HfTa2SiC4 (R3m)

This crystal was built from ZrNb2SiC4 (R3m; itself made from HfNb2VC4 by substitution) by replacing Nb by Ta, then replacing Zr by Hf.

r2SCAN: meta-GGA DFT (VASP), gave the structure
SevenNet-l3i5: machine-learned potential, relaxed for itself

Computing times, on virtual CPUs of a shared Intel Xeon server
Method | k-points | One run
r2SCAN (VASP) | 14×14×14 | 2.6 min on 8 CPUs
r2SCAN-L (VASP) | 14×14×14 | 4 min on 4 CPUs
SevenNet-l3i5 | n/a | 1.1 s on 1 CPU
One run is the wall time to compute the 8-atom cell from scratch, at fixed geometry with those k-points, plus any analysis of its bands, orbitals and charges, which differs between methods.

A machine-learned potential finds that this structure, once disturbed, distorts and gains at least 130 meV per atom. The formation energy's elemental references include diamond-cubic C. The density of states is a broadened average over interpolated bands, and can be 20% or more from the value at the Fermi level itself. A review of the runs doubts the density of states, as the average over energy may be far from the value at the Fermi level itself, and can even change the other way.

Property | r2SCAN | SevenNet-l3i5
Formation energy (eV/atom) | −0.439 | −0.351
Volume per atom (Å³) | 10.83 | 11.03
Bulk modulus (GPa) | n/a | 255
Density of states at E_F (states/eV per atom) | 0.17 | n/a

It has no band gap in r2SCAN, and the states at the Fermi level are mainly Ta d and C p.

At 0 K, SevenNet-l3i5 finds it unstable, with imaginary vibration in a supercell of 32 atoms (down to 131i cm⁻¹).

{"space_group": "R3m (No. 160, hexagonal axes)", "abc_angstrom": [3.129, 3.129, 30.64], "angles": [90, 90, 120], "sites": [["C", "3a", 0, 0, 0.8731], ["C", "3a", 0, 0, 0.6248], ["C", "3a", 0, 0, 0.382], ["C", "3a", 0, 0, 0.1212], ["Si", "3a", 0, 0, 0.7491], ["Hf", "3a", 0, 0, 0.0015], ["Ta", "3a", 0, 0, 0.4997], ["Ta", "3a", 0, 0, 0.2486]]}